Relaxed structures: Si

In pure Si, a fraction x of the Si atoms was replaced by C. Every composition used one cell of 8 atoms, and the atoms and the lattice relaxed.

Si7C (R3), relaxed in LDA (CP2K):
{"group": "R3", "cell": {"a": 8.705, "c": 5.584}, "sites": [["C", "3a", 0, 0, 0.6874], ["Si", "3a", 0, 0, 0.3496], ["Si", "9b", 0.0125, 0.2299, 0.742], ["Si", "9b", 0.104, 0.708, 0.9124]]}

SiC (Iba2), relaxed in r2SCAN (VASP):
{"group": "Iba2", "cell": {"a": 5.402, "b": 5.52, "c": 5.398}, "sites": [["C", "8c", 0.0829, 0.3728, 0.9012], ["Si", "8c", 0.1142, 0.1781, 0.5988]]}

SiC (Iba2), relaxed in PBE (GPAW):
{"group": "Iba2", "cell": {"a": 5.418, "b": 5.534, "c": 5.421}, "sites": [["C", "8c", 0.0803, 0.375, 0.9004], ["Si", "8c", 0.1166, 0.177, 0.5996]]}

SiC (Iba2), relaxed in LDA (CP2K):
{"group": "Iba2", "cell": {"a": 5.34, "b": 5.456, "c": 5.335}, "sites": [["C", "8c", 0.0807, 0.3751, 0.9004], ["Si", "8c", 0.1165, 0.1767, 0.5996]]}

SiC3 (Cc), relaxed in r2SCAN (VASP):
{"group": "Cc", "cell": {"a": 6.63, "b": 4.939, "c": 4.858, "beta": 131.59}, "sites": [["C", "4a", 0.0944, 0.065, 0.6996], ["C", "4a", 0.3708, 0.1254, 0.4651], ["C", "4a", 0.4272, 0.4044, 0.338], ["Si", "4a", 0.1076, 0.3864, 0.4973]]}

SiC3 (Cc), relaxed in PBE (GPAW):
{"group": "Cc", "cell": {"a": 6.627, "b": 4.952, "c": 4.865, "beta": 131.33}, "sites": [["C", "4a", 0.0941, 0.063, 0.7007], ["C", "4a", 0.3685, 0.1266, 0.4619], ["C", "4a", 0.4281, 0.4035, 0.3398], ["Si", "4a", 0.1093, 0.3848, 0.4977]]}

SiC3 (Cc), relaxed in LDA (CP2K):
{"group": "Cc", "cell": {"a": 6.548, "b": 4.885, "c": 4.807, "beta": 131.47}, "sites": [["C", "4a", 0.0943, 0.0639, 0.701], ["C", "4a", 0.3683, 0.1262, 0.4623], ["C", "4a", 0.428, 0.4024, 0.339], ["Si", "4a", 0.1094, 0.3857, 0.4978]]}
